Relaxed structures: Al3P2As

In Al3P2As, one P atom in 16 (site 2 of 2) was replaced by C, Si or Sn. All runs used one cell of 48 atoms, in which the atoms and the lattice relaxed.

Al3P2As (P21), relaxed in r2SCAN:
{"group": "P2_1", "cell": {"a": 3.911, "b": 6.428, "c": 10.354, "beta": 100.85}, "sites": [["Al", "2a", 0.1144, 0.0046, 0.2285], ["Al", "2a", 0.2226, 0.5029, 0.4453], ["Al", "2a", 0.4416, 0.9931, 0.8831], ["As", "2a", 0.4437, 0.374, 0.888], ["P", "2a", 0.1131, 0.3746, 0.2265], ["P", "2a", 0.2238, 0.8758, 0.4472]]}

Al3P2As (P21), relaxed in PBEsol:
{"group": "P2_1", "cell": {"a": 3.907, "b": 6.414, "c": 10.343, "beta": 100.83}, "sites": [["Al", "2a", 0.1146, 0.0046, 0.2289], ["Al", "2a", 0.2226, 0.5031, 0.4455], ["Al", "2a", 0.4415, 0.9925, 0.8828], ["As", "2a", 0.4436, 0.3741, 0.8881], ["P", "2a", 0.1131, 0.3747, 0.2269], ["P", "2a", 0.2241, 0.876, 0.4475]]}

Al3P2As (P21), relaxed in r2SCAN+D3(BJ)-ATM:
{"group": "P2_1", "cell": {"a": 3.898, "b": 6.406, "c": 10.318, "beta": 100.85}, "sites": [["Al", "2a", 0.1144, 0.0046, 0.2285], ["Al", "2a", 0.2226, 0.503, 0.4453], ["Al", "2a", 0.4416, 0.9931, 0.8831], ["As", "2a", 0.4437, 0.374, 0.888], ["P", "2a", 0.1131, 0.3746, 0.2266], ["P", "2a", 0.2239, 0.8758, 0.4473]]}

C substituting for P (site 2 of 2) in Al3P2As (P21), 1 in 16, relaxed in r2SCAN:
48
Lattice="-7.7378 0.0026 6.383 -7.7383 0.0028 -6.3835 5.807 -10.1234 0.0004" pbc="T T T"
P -1.938 -7.822 -4.005
As -9.675 -1.134 -4
As -5.799 -1.121 -4.005
P -5.798 -7.759 -3.924
P -7.694 -4.551 -3.918
P -3.909 -4.557 -3.92
Al 0.025 -8.915 -3.271
Al -3.875 -8.939 -3.224
Al -1.912 -5.601 -3.174
Al -3.871 -2.331 -3.152
Al -7.734 -2.323 -3.15
Al -5.802 -5.607 -2.8
As -3.918 -8.957 -0.79
As 0.018 -8.978 -0.821
As 3.844 -9.012 -0.814
As -7.678 -8.933 -0.794
P -9.615 -5.577 -0.786
C -5.804 -5.59 -0.789
P -1.989 -5.568 -0.786
P 1.938 -5.588 -0.767
P -3.902 -2.368 -0.793
P -11.603 -2.315 -0.809
P -7.72 -2.35 -0.789
P 0.013 -2.302 -0.805
Al -5.798 -7.455 -0.093
Al -7.454 -4.664 -0.109
Al -4.155 -4.67 -0.109
Al -13.52 -1.151 -0.057
Al -9.665 -1.19 -0.053
Al -5.805 -1.182 -0.068
Al -1.958 -1.228 -0.056
Al -9.674 -7.795 0.008
Al -1.94 -7.785 0.009
Al 1.939 -7.775 0.091
Al -11.581 -4.519 0.073
Al -0.016 -4.513 0.073
P -5.797 -7.779 2.307
P -7.707 -4.543 2.327
P -3.896 -4.548 2.325
P -1.93 -7.82 2.379
As -9.67 -1.131 2.386
As -5.799 -1.119 2.377
Al -3.888 -8.922 3.117
Al 0.01 -8.931 3.158
Al -5.801 -5.611 3.238
Al -1.953 -5.6 3.209
Al -3.876 -2.355 3.198
Al -7.727 -2.347 3.199

C substituting for P (site 2 of 2) in Al3P2As (P21), 1 in 16, relaxed in PBEsol:
48
Lattice="-7.7297 0.0037 6.3656 -7.7298 0.0041 -6.3657 5.8024 -10.1141 0.0004" pbc="T T T"
P -1.937 -7.809 -3.993
As -9.664 -1.13 -3.987
As -5.793 -1.119 -3.99
P -5.79 -7.74 -3.907
P -7.68 -4.551 -3.903
P -3.908 -4.558 -3.905
Al 0.027 -8.9 -3.269
Al -3.869 -8.926 -3.216
Al -1.907 -5.591 -3.164
Al -7.726 -2.323 -3.14
Al -3.866 -2.331 -3.143
Al -5.795 -5.598 -2.788
As 0.021 -8.967 -0.819
As 3.838 -9.007 -0.812
As -7.663 -8.922 -0.785
As -3.92 -8.949 -0.78
P -9.601 -5.564 -0.78
C -5.797 -5.581 -0.786
P -1.99 -5.554 -0.78
P 1.936 -5.579 -0.764
P -7.714 -2.354 -0.781
P -3.897 -2.373 -0.785
P -11.591 -2.317 -0.806
P 0.015 -2.304 -0.802
Al -5.79 -7.442 -0.095
Al -7.443 -4.661 -0.111
Al -4.152 -4.667 -0.11
Al -13.505 -1.151 -0.061
Al -9.656 -1.192 -0.056
Al -5.799 -1.183 -0.075
Al -1.955 -1.232 -0.061
Al -9.665 -7.784 0.005
Al -1.937 -7.772 0.005
Al 1.938 -7.764 0.094
Al -11.567 -4.515 0.077
Al -0.015 -4.51 0.076
P -5.789 -7.767 2.296
P -7.697 -4.54 2.314
P -3.89 -4.546 2.312
P -1.925 -7.807 2.374
As -9.658 -1.129 2.383
As -5.792 -1.115 2.371
Al -3.883 -8.907 3.103
Al 0.013 -8.918 3.147
Al -5.794 -5.603 3.23
Al -1.952 -5.591 3.202
Al -3.872 -2.357 3.187
Al -7.716 -2.348 3.189

C substituting for P (site 2 of 2) in Al3P2As (P21), 1 in 16, relaxed in r2SCAN+D3(BJ)-ATM:
48
Lattice="-7.7076 0.0026 6.3628 -7.7082 0.0029 -6.3636 5.7845 -10.09 0.0005" pbc="T T T"
P -1.931 -7.796 -3.993
As -9.637 -1.129 -3.988
As -5.777 -1.116 -3.993
P -5.775 -7.731 -3.912
P -7.662 -4.537 -3.907
P -3.895 -4.543 -3.908
Al 0.026 -8.885 -3.261
Al -3.86 -8.91 -3.212
Al -1.904 -5.582 -3.164
Al -7.704 -2.317 -3.139
Al -3.856 -2.325 -3.141
Al -5.779 -5.588 -2.79
As 3.828 -8.983 -0.812
As -7.647 -8.904 -0.791
As -3.904 -8.928 -0.787
As 0.018 -8.948 -0.819
P -9.578 -5.558 -0.784
C -5.781 -5.572 -0.787
P 1.93 -5.569 -0.766
P -1.982 -5.548 -0.783
P -3.886 -2.362 -0.79
P -11.557 -2.309 -0.807
P -7.691 -2.343 -0.786
P 0.013 -2.295 -0.803
Al -5.775 -7.43 -0.093
Al -4.139 -4.655 -0.108
Al -7.425 -4.649 -0.108
Al -9.628 -1.185 -0.053
Al -5.782 -1.177 -0.067
Al -1.951 -1.224 -0.056
Al -13.467 -1.146 -0.057
Al -9.637 -7.769 0.008
Al -1.932 -7.758 0.009
Al 1.931 -7.749 0.092
Al -11.536 -4.504 0.074
Al -0.016 -4.498 0.074
P -5.774 -7.753 2.298
P -7.677 -4.528 2.317
P -3.88 -4.533 2.315
P -1.922 -7.794 2.372
As -9.633 -1.127 2.378
As -5.777 -1.114 2.369
Al -3.873 -8.892 3.108
Al 0.011 -8.901 3.149
Al -5.779 -5.592 3.228
Al -1.946 -5.581 3.2
Al -7.697 -2.341 3.19
Al -3.861 -2.349 3.188

Si substituting for P (site 2 of 2) in Al3P2As (P21), 1 in 16, spin-polarized, relaxed in r2SCAN:
48
Lattice="-7.8421 -0.0226 6.4643 -7.8381 -0.0195 -6.4594 5.8528 -10.1324 0.0006" pbc="T T T"
P -5.908 -7.876 -4.077
P -7.862 -4.558 -4.071
P -3.922 -4.543 -4.073
P -1.985 -7.855 -4.04
As -9.799 -1.16 -4.039
As -5.885 -1.162 -4.04
Al -3.952 -8.96 -3.278
Al -0.038 -8.972 -3.256
Al -5.889 -5.638 -3.255
Al -1.989 -5.631 -3.2
Al -7.843 -2.355 -3.2
Al -3.921 -2.34 -3.195
As -7.874 -9.047 -0.815
As -3.952 -9 -0.817
As -0.038 -9.02 -0.809
As 3.906 -8.993 -0.817
P -9.826 -5.638 -0.805
Si -5.863 -5.603 -0.836
P -1.953 -5.611 -0.805
P 1.952 -5.602 -0.815
P -11.763 -2.315 -0.811
P -7.839 -2.33 -0.813
P -3.899 -2.291 -0.811
P -0.004 -2.29 -0.815
Al -9.822 -7.852 0.042
Al -1.986 -7.823 0.042
Al 1.932 -7.83 0.011
Al -11.772 -4.546 0.007
Al -0.007 -4.517 0.001
Al -13.73 -1.232 -0.029
Al -9.807 -1.214 -0.034
Al -5.874 -1.218 -0.039
Al -1.954 -1.178 -0.036
Al -5.947 -7.864 0.092
Al -7.891 -4.566 0.07
Al -3.895 -4.516 0.055
P -1.985 -7.856 2.424
As -9.81 -1.166 2.414
As -5.886 -1.159 2.415
P -5.914 -7.888 2.459
P -7.872 -4.559 2.459
P -3.916 -4.543 2.455
Al -3.937 -8.976 3.199
Al -0.019 -8.96 3.185
Al -5.89 -5.64 3.247
Al -1.96 -5.63 3.257
Al -7.847 -2.335 3.271
Al -3.921 -2.324 3.271

Si substituting for P (site 2 of 2) in Al3P2As (P21), 1 in 16, spin-polarized, relaxed in PBEsol:
48
Lattice="-7.8309 -0.0235 6.4534 -7.8274 -0.0213 -6.4491 5.8428 -10.1167 0.0001" pbc="T T T"
P -5.902 -7.863 -4.074
P -7.852 -4.556 -4.069
P -3.919 -4.541 -4.07
P -1.984 -7.841 -4.033
As -9.785 -1.16 -4.031
As -5.877 -1.162 -4.033
Al -0.041 -8.956 -3.252
Al -3.949 -8.943 -3.275
Al -5.882 -5.63 -3.253
Al -1.99 -5.623 -3.192
Al -7.831 -2.358 -3.192
Al -3.916 -2.343 -3.187
As -7.864 -9.037 -0.816
As -3.952 -8.985 -0.815
As -0.043 -9.009 -0.807
As 3.901 -8.979 -0.817
P -9.81 -5.628 -0.805
Si -5.853 -5.592 -0.837
P -1.953 -5.6 -0.803
P 1.949 -5.591 -0.816
P -11.746 -2.315 -0.809
P -7.827 -2.335 -0.81
P -3.891 -2.292 -0.808
P -0.005 -2.289 -0.814
Al -9.809 -7.838 0.042
Al -1.987 -7.808 0.043
Al 1.927 -7.817 0.007
Al -11.756 -4.542 0.004
Al -0.008 -4.513 -0.002
Al -13.712 -1.237 -0.031
Al -9.79 -1.215 -0.04
Al -5.866 -1.223 -0.043
Al -1.951 -1.178 -0.037
Al -5.943 -7.845 0.093
Al -7.877 -4.565 0.074
Al -3.891 -4.51 0.06
P -1.984 -7.842 2.42
As -9.798 -1.167 2.408
As -5.878 -1.158 2.41
P -5.909 -7.876 2.457
P -7.864 -4.556 2.458
P -3.91 -4.539 2.454
Al -3.932 -8.962 3.19
Al -0.019 -8.944 3.176
Al -5.883 -5.632 3.241
Al -1.955 -5.621 3.254
Al -7.836 -2.334 3.266
Al -3.916 -2.323 3.267

Si substituting for P (site 2 of 2) in Al3P2As (P21), 1 in 16, spin-polarized, relaxed in r2SCAN+D3(BJ)-ATM:
48
Lattice="-7.8152 -0.023 6.4433 -7.8114 -0.0201 -6.4385 5.832 -10.0949 0.0005" pbc="T T T"
P -5.889 -7.848 -4.065
P -7.836 -4.543 -4.059
P -3.909 -4.528 -4.061
P -1.979 -7.826 -4.027
As -9.765 -1.157 -4.026
As -5.864 -1.159 -4.027
Al -3.939 -8.927 -3.267
Al -0.039 -8.94 -3.245
Al -5.869 -5.618 -3.246
Al -1.983 -5.611 -3.189
Al -7.815 -2.348 -3.189
Al -3.907 -2.333 -3.184
As -7.849 -9.015 -0.814
As -3.942 -8.965 -0.814
As -0.04 -8.988 -0.806
As 3.891 -8.959 -0.815
P -9.792 -5.618 -0.804
Si -5.842 -5.58 -0.835
P -1.946 -5.59 -0.802
P 1.945 -5.58 -0.814
P -11.722 -2.307 -0.808
P -7.811 -2.322 -0.81
P -3.884 -2.283 -0.808
P -0.003 -2.281 -0.813
Al -9.79 -7.824 0.042
Al -1.981 -7.794 0.042
Al 1.924 -7.801 0.01
Al -11.732 -4.53 0.007
Al -0.007 -4.5 0
Al -13.682 -1.229 -0.028
Al -9.773 -1.209 -0.035
Al -5.853 -1.215 -0.039
Al -1.947 -1.173 -0.035
Al -5.93 -7.833 0.092
Al -7.865 -4.55 0.071
Al -3.881 -4.499 0.056
P -1.979 -7.828 2.416
P -3.903 -4.528 2.448
As -9.776 -1.163 2.406
As -5.865 -1.156 2.407
P -5.896 -7.86 2.452
P -7.846 -4.544 2.451
Al -3.924 -8.944 3.189
Al -0.019 -8.928 3.175
Al -5.87 -5.62 3.237
Al -1.953 -5.61 3.247
Al -7.819 -2.327 3.26
Al -3.907 -2.316 3.26

Sn substituting for P (site 2 of 2) in Al3P2As (P21), 1 in 16, relaxed in r2SCAN:
48
Lattice="-7.8801 -0.0478 6.491 -7.8756 -0.0441 -6.4854 5.8488 -10.1258 0.0007" pbc="T T T"
P -5.97 -7.931 -4.134
P -7.934 -4.578 -4.131
P -3.937 -4.546 -4.132
P -2.024 -7.87 -4.047
As -9.845 -1.189 -4.048
As -5.918 -1.189 -4.049
Al -5.932 -5.661 -3.447
Al -4.004 -8.977 -3.298
Al -0.082 -8.995 -3.246
Al -2.028 -5.645 -3.205
Al -7.883 -2.387 -3.219
Al -3.938 -2.352 -3.21
Sn -5.871 -5.618 -0.866
As -7.978 -9.119 -0.822
As -4.008 -9.003 -0.819
As -0.087 -9.042 -0.802
As 3.909 -8.976 -0.819
P -9.912 -5.683 -0.813
P -1.947 -5.628 -0.807
P 1.952 -5.605 -0.832
P -7.869 -2.368 -0.816
P -11.819 -2.339 -0.809
P -3.889 -2.263 -0.814
P -0.011 -2.291 -0.818
Al 1.904 -7.85 -0.021
Al -11.849 -4.581 -0.023
Al -0.013 -4.524 -0.033
Al -13.812 -1.3 -0.021
Al -9.851 -1.241 -0.036
Al -5.896 -1.247 -0.029
Al -1.951 -1.159 -0.029
Al -9.903 -7.891 0.055
Al -2.029 -7.833 0.056
Al -8.077 -4.56 0.144
Al -3.797 -4.451 0.113
Al -6.055 -8.042 0.168
P -2.025 -7.872 2.441
As -9.86 -1.198 2.421
As -5.918 -1.188 2.429
P -5.98 -7.938 2.517
P -7.942 -4.585 2.509
P -3.93 -4.546 2.501
Al -3.974 -9.007 3.225
Al -0.048 -8.975 3.19
Al -5.928 -5.662 3.248
Al -1.971 -5.642 3.271
Al -7.892 -2.347 3.295
Al -3.936 -2.322 3.298

Sn substituting for P (site 2 of 2) in Al3P2As (P21), 1 in 16, relaxed in PBEsol:
48
Lattice="-7.8701 -0.0513 6.4781 -7.8664 -0.0485 -6.4736 5.8365 -10.1044 0.0005" pbc="T T T"
P -5.968 -7.919 -4.132
P -7.93 -4.575 -4.13
P -3.934 -4.542 -4.13
P -2.027 -7.855 -4.039
As -9.833 -1.192 -4.037
As -5.911 -1.191 -4.04
Al -5.928 -5.653 -3.451
Al -4.005 -8.958 -3.294
Al -0.09 -8.977 -3.24
Al -2.034 -5.636 -3.196
Al -7.872 -2.393 -3.21
Al -3.934 -2.356 -3.202
Sn -5.86 -5.606 -0.871
As -7.977 -9.109 -0.825
As -4.015 -8.98 -0.818
As -0.099 -9.029 -0.798
As 3.901 -8.955 -0.817
P -9.898 -5.676 -0.814
P -1.949 -5.618 -0.806
P 1.95 -5.592 -0.832
P -7.854 -2.38 -0.814
P -11.802 -2.338 -0.807
P -3.881 -2.262 -0.812
P -0.013 -2.288 -0.816
Al 1.893 -7.834 -0.027
Al -11.834 -4.578 -0.03
Al -0.014 -4.518 -0.04
Al -13.796 -1.31 -0.022
Al -5.889 -1.257 -0.032
Al -9.832 -1.243 -0.045
Al -1.947 -1.158 -0.028
Al -9.895 -7.877 0.056
Al -2.037 -7.817 0.058
Al -3.79 -4.442 0.122
Al -6.061 -8.023 0.172
Al -8.065 -4.565 0.151
P -2.028 -7.857 2.438
As -9.852 -1.203 2.411
As -5.912 -1.189 2.423
P -5.978 -7.926 2.519
P -7.937 -4.583 2.512
P -3.927 -4.542 2.502
Al -3.973 -8.993 3.215
Al -0.052 -8.955 3.179
Al -5.923 -5.653 3.241
Al -1.967 -5.632 3.267
Al -7.884 -2.346 3.289
Al -3.932 -2.319 3.294

Sn substituting for P (site 2 of 2) in Al3P2As (P21), 1 in 16, relaxed in r2SCAN+D3(BJ)-ATM:
48
Lattice="-7.8529 -0.0486 6.4691 -7.8487 -0.0451 -6.464 5.8273 -10.0878 0.0008" pbc="T T T"
P -5.951 -7.904 -4.121
P -7.908 -4.562 -4.119
P -3.923 -4.53 -4.119
P -2.019 -7.842 -4.033
As -9.811 -1.185 -4.034
As -5.898 -1.186 -4.036
Al -5.912 -5.641 -3.438
Al -3.992 -8.944 -3.287
Al -0.084 -8.963 -3.235
Al -2.023 -5.625 -3.193
Al -7.856 -2.38 -3.208
Al -3.924 -2.344 -3.199
Sn -5.851 -5.597 -0.865
As -7.954 -9.087 -0.821
As -3.998 -8.968 -0.817
As -0.09 -9.009 -0.799
As 3.893 -8.942 -0.816
P -9.878 -5.664 -0.812
P -1.94 -5.608 -0.805
P 1.946 -5.584 -0.83
P -7.84 -2.362 -0.814
P -11.778 -2.331 -0.807
P -3.874 -2.255 -0.812
P -0.011 -2.282 -0.815
Al 1.895 -7.821 -0.021
Al -11.808 -4.565 -0.025
Al -0.012 -4.508 -0.034
Al -13.764 -1.297 -0.02
Al -9.815 -1.237 -0.037
Al -5.875 -1.245 -0.029
Al -1.943 -1.154 -0.028
Al -9.871 -7.863 0.055
Al -2.025 -7.805 0.056
Al -8.049 -4.547 0.144
Al -3.782 -4.435 0.115
Al -6.037 -8.013 0.168
P -2.02 -7.844 2.433
As -9.826 -1.195 2.411
As -5.898 -1.184 2.42
P -5.961 -7.91 2.51
P -7.915 -4.57 2.502
P -3.918 -4.531 2.494
Al -3.962 -8.975 3.214
Al -0.05 -8.942 3.179
Al -5.908 -5.641 3.238
Al -1.964 -5.622 3.261
Al -7.865 -2.339 3.283
Al -3.922 -2.313 3.287
